Orthorhombic Hf5ZrZn2O2 from first principles

This crystal was built from Zr3ZnO (Cmcm) by replacing 83.3% of the Zr by Hf in an ordered pattern.

The geometry is from r2SCAN (500 eV cutoff) under symmetry constraints. Values from the hybrid HSE06, PBEsol and the machine-learned potential MACE-MPA-0 follow a separate relaxation.

Computing times, on virtual CPUs of a shared AMD EPYC server
Method | k-points | One run
r2SCAN | 10×10×4 | 5.1 min on 1 CPU
PBEsol | 10×10×4 | 4 min on 1 CPU
r2SCAN (second run) | 10×10×4 | 1.9 min on 2 CPUs
HSE06 | 10×10×4 | 1.7 min on 16 CPUs
MACE-MPA-0 | n/a | under 1 s on 1 CPU
One run is the wall time to compute the 10-atom cell from scratch, at fixed geometry with those k-points, plus any analysis of its bands, orbitals and charges, which differs between methods.

HSE06 tends to make a metal's bands too wide and its moments too large, so a GGA is often nearer to measurement. The density of states is a broadened average over interpolated bands, and can be 20% or more from the value at the Fermi level itself.

{"space_group": "Amm2 (No. 38)", "abc_angstrom": [8.77, 3.363, 11.049], "angles": [90, 90, 90], "sites": [["O", "4c", 0.2529, 0, 0.0003], ["Zn", "2b", 0.5, 0, 0.7496], ["Zn", "2a", 0, 0, 0.2484], ["Hf", "2b", 0.5, 0, 0.0515], ["Zr", "2a", 0, 0, 0.9491], ["Hf", "4c", 0.2954, 0, 0.3675], ["Hf", "4c", 0.2061, 0, 0.6329]]}

At 0 K, PBEsol finds no imaginary vibration at the zone centre.

Property | r2SCAN | HSE06 | PBEsol | MACE-MPA-0
Formation energy (eV/atom) | −1.246 | −1.161 | −1.204 | −1.198
Volume per atom (Å³) | 16.30 | 16.45 | 15.97 | 16.44
Bulk modulus (GPa) | 158 | n/a | 157 | 163
Density of states within 0.4 eV of E_F (states/eV per atom) | 0.56 | 0.42 | 0.63 | n/a
Shear modulus (GPa) | 90 | n/a | 84 | 66
Debye temperature from elasticity (K) | 362 | n/a | 349 | 314

It has no band gap in r2SCAN, and the states at the Fermi level are mainly Hf d. It has none in HSE06 either.